Relaxed structures: GaSb

In GaSb, every Ga atom was replaced by Al or In. Each began in the structure of GaSb, and the atoms and the lattice relaxed within its symmetry.

AlSb (P63mc), held on the lattice of GaSb, relaxed in PBEsol (VASP):
{"group": "P6_3mc", "cell": {"a": 4.307, "c": 7.099}, "sites": [["Al", "2b", "1/3", "2/3", 0.0006], ["Sb", "2b", "1/3", "2/3", 0.3743]]}

AlSb (P63mc), held on the lattice of GaSb, relaxed in r2SCAN (VASP):
{"group": "P6_3mc", "cell": {"a": 4.32, "c": 7.132}, "sites": [["Al", "2b", "1/3", "2/3", 0.0007], ["Sb", "2b", "1/3", "2/3", 0.3742]]}
